Computed properties of Ge6S3Se2Te (Cm)

The starting structure is that of GeSe (Fm-3m), with 1/2 of the Se replaced by S and 1/6 of the Se replaced by Te in one ordered arrangement.

PBEsol: plane-wave DFT (GPAW), gave the structure
HSE06: hybrid DFT (VASP), at the PBEsol geometry
PET-OMAD-S: machine-learned potential, relaxed for itself
r2SCAN: meta-GGA DFT (VASP), at the PBEsol geometry

Computing times, on virtual CPUs of a shared Intel Xeon server
Method | k-points | One run
PBEsol (GPAW) | 7×7×7 | 5.1 min on 8 CPUs
r2SCAN (VASP) | 7×7×7 | not given
mTASK (VASP) | 7×7×7 | not given
HSE06 (VASP) | 4×4×4 | not given
PET-OMAD-S | n/a | under 1 s on 1 CPU
One run is the wall time to compute the 12-atom cell from scratch, at fixed geometry with those k-points, plus any analysis of its bands, orbitals and charges, which differs between methods.

Spin-orbit coupling is left out of the properties listed below, though the crystal holds Te. The formation energy's elemental references include the S8 molecule.

Band gap (eV): PBEsol gives 0.02, HSE06 gives 0.39, r2SCAN gives 0.20
Formation energy (eV/atom): PBEsol gives −0.234, PET-OMAD-S gives −0.224
Volume per atom (Å³): PBEsol gives 21.46, PET-OMAD-S gives 21.77
Bulk modulus (GPa): PET-OMAD-S gives 42

The PBEsol gap is so narrow that the bands may be crossed or inverted.

At 0 K, PET-OMAD-S finds no imaginary vibration in a supercell of 48 atoms.

The crystal is monoclinic (Cm). Its primitive cell in POSCAR format:
Ge6S3Se2Te
1.0
-3.8893 0 0
1.9446 6.411 0.0018
1.9446 2.0702 -10.3291
S Ge Se Te
3 6 2 1
Direct
0.9843 0.246 0.7227
0.9901 0.7488 0.2315
0.6668 0.251 0.0827
0.0228 0.0153 0.0304
0.6608 0.47 0.8515
0.3442 0.0265 0.6619
0.0072 0.4988 0.5156
0.6692 0.9962 0.3422
0.3448 0.5137 0.1758
0.6598 0.7435 0.5761
0.3216 0.2403 0.4029
0.3284 0.7501 0.9067